Orthorhombic TiPdAu from first principles

This crystal was derived from TiAu2 (I4/mmm) by making a 1 + 1 superlattice of Au and Pd (110) planes.

The geometry is from PBEsol (GPAW, 550 eV cutoff) under symmetry constraints. Values from the machine-learned potential SevenNet-0, r2SCAN (VASP) and optPBE-vdW (VASP) follow a separate relaxation.

Computing times, on virtual CPUs of a shared Intel Xeon server
Method | k-points | One run
PBEsol (GPAW) | 8×9×9 | 2.6 min on 4 CPUs
optPBE-vdW (VASP) | 8×9×9 | not given
r2SCAN (VASP) | 8×9×9 | not given
SevenNet-0 | n/a | under 1 s on 1 CPU
One run is the wall time to compute the 6-atom cell from scratch, at fixed geometry with those k-points, plus any analysis of its bands, orbitals and charges, which differs between methods.

optPBE-vdW is a nonlocal van der Waals functional whose exchange was fitted to molecular dimers. The density of states is a broadened average over interpolated bands, and can be 20% or more from the value at the Fermi level itself.

data_TiPdAu
_symmetry_space_group_name_H-M 'Cmmm'
_symmetry_Int_Tables_number 65
_cell_length_a 4.722
_cell_length_b 8.479
_cell_length_c 4.719
_cell_angle_alpha 90
_cell_angle_beta 90
_cell_angle_gamma 90
loop_
_atom_site_label
_atom_site_fract_x
_atom_site_fract_y
_atom_site_fract_z
Ti1 0 0 0
Ti2 0 0.5 0.5
Pd1 0 0.3414 0
Au1 0 0.1643 0.5

At 0 K, SevenNet-0 finds it unstable, with imaginary vibration at the zone centre (down to 39i cm⁻¹).

Property | PBEsol | SevenNet-0 | r2SCAN | optPBE-vdW
Formation energy (eV/atom) | −0.595 | −0.551 | −0.612 | −0.570
Volume per atom (Å³) | 15.74 | 16.46 | 16.03 | 16.49
Density of states within 0.4 eV of E_F (states/eV per atom) | 0.54 | n/a | 0.46 | 0.61

It has no band gap in PBEsol. The force field EAM has no result, as it relaxes the crystal to another structure.